Orthorhombic Sc3SbTe2 from first principles

The starting structure is a calculated one from the Alexandria database (agm005650868).

Method
We optimised the atoms and lattice with plane-wave r2SCAN in our DFT code, keeping the symmetry. For comparison we relaxed it with the hybrid HSE06 (our DFT code), PBEsol (our DFT code) and the hybrid HISS+SOC (our DFT code).

Computing times, on virtual CPUs of a shared Intel Xeon server
Method | k-points | One run
r2SCAN (our DFT code) | 10×10×10 | 3.1 min on 2 CPUs
PBEsol (our DFT code) | 10×10×10 | 1.8 min on 2 CPUs
r2SCAN+D3(BJ)+SOC (our DFT code) | 10×10×10 | 3.8 min on 4 CPUs
OFR2 (VASP) | 10×10×10 | not given
HISS+SOC (our DFT code) | 8×8×8 | 11 min on 16 CPUs
HSE06 (our DFT code) | 8×8×8 | 2.4 min on 8 CPUs
One run is the wall time to compute the 6-atom cell from scratch, at fixed geometry with those k-points, plus any analysis of its bands, orbitals and charges, which differs between methods.

HSE06 tends to make a metal's bands too wide and its moments too large, so a GGA is often nearer to measurement. HISS+SOC tends to make a metal's bands too wide and its moments too large, so a GGA is often nearer to measurement. HISS is a doubly range-separated hybrid on PBE, with exact exchange only at middle range. The density of states is a broadened average over interpolated bands, and can be 20% or more from the value at the Fermi level itself.

Structure
The crystal is orthorhombic (Immm). Its primitive cell in JSON:
{"lattice_angstrom": [[-4.1654, 0.0, 0.0], [0.0, 5.8738, 0.0], [2.0827, -2.9369, -6.2609]], "species": ["Sc", "Sc", "Sc", "Sb", "Te", "Te"], "fractional": [[0.0, 0.0, 0.0], [0.6576, 0.6576, 0.3153], [0.3424, 0.3424, 0.6847], [0.0, 0.5, 0.0], [0.3307, 0.8307, 0.6615], [0.6693, 0.1693, 0.3385]]}

Properties
Formation energy (eV/atom): r2SCAN gives −1.270, HSE06 gives −1.241, PBEsol gives −1.135
Volume per atom (Å³): r2SCAN gives 25.53, HSE06 gives 25.16, PBEsol gives 24.47, HISS+SOC gives 25.13
Bulk modulus (GPa): PBEsol gives 70
Density of states at E_F (states/eV per atom): r2SCAN gives 0.62, HSE06 gives 0.48, PBEsol gives 0.60, HISS+SOC gives 0.46
Shear modulus (GPa): PBEsol gives 36
Debye temperature from elasticity (K): PBEsol gives 284

It has no band gap in r2SCAN, and the states at the Fermi level are mainly Sc d. It has none in HISS+SOC or HSE06 either.

Stability
At 0 K, r2SCAN finds no imaginary vibration at the zone centre.